ScB4As5 (R3m)

This crystal was built from AlB4N5 (R3m; itself made from BN by substitution) by replacing Al by Sc, then replacing N by As.

We optimised the atoms and lattice with plane-wave PBEsol in VASP, keeping the symmetry. For comparison we relaxed it with the machine-learned potential PET-OMat-S.

Computing times, on virtual CPUs of a shared server
Method | k-points | Work | Runs | Total CPU time
PBEsol (VASP) | 11×11×11 | 3 cells of 10 atoms, relaxed | 24 | 95 min
r2SCAN (VASP) | 11×11×11 | 3 cells of 10 atoms, fixed geometry | 3 | 85 min
PET-OMat-S | n/a | 3 cells of 10 atoms, relaxed, some with phonons | 91 | 0.6 min
This crystal was computed as one of a series. A total includes any relaxation, mostly from another method's geometry, and further runs for band edges, spin states, other properties or references, whose cells and meshes can differ.

A machine-learned potential finds that this structure, once disturbed, distorts and gains at least 68 meV per atom. The density of states is a broadened average over interpolated bands, and can be 20% or more from the value at the Fermi level itself.

The crystal is trigonal, R3m (No. 160, hexagonal axes), with a = 3.362 Å, c = 47.218 Å. Its sites are B 3a (0, 0, 0.0034), 3a (0, 0, 0.3953), 3a (0, 0, 0.7871), 3a (0, 0, 0.6113); As 3a (0, 0, 0.3515), 3a (0, 0, 0.7435), 3a (0, 0, 0.1360), 3a (0, 0, 0.5683), 3a (0, 0, 0.9596); Sc 3a (0, 0, 0.1941).

At 0 K, PET-OMat-S finds it unstable, with imaginary vibration at the zone centre (down to 89i cm⁻¹).

Formation energy (eV/atom): PBEsol gives −0.032, PET-OMat-S gives −0.035
Volume per atom (Å³): PBEsol gives 15.41, PET-OMat-S gives 15.89
Density of states at E_F (states/eV per atom): PBEsol gives 0.40

It has no band gap in PBEsol, and the states at the Fermi level are mainly Sc d and As p. The tight-binding model GFN1-xTB disagrees on the volume per atom, giving 13.42 Å³.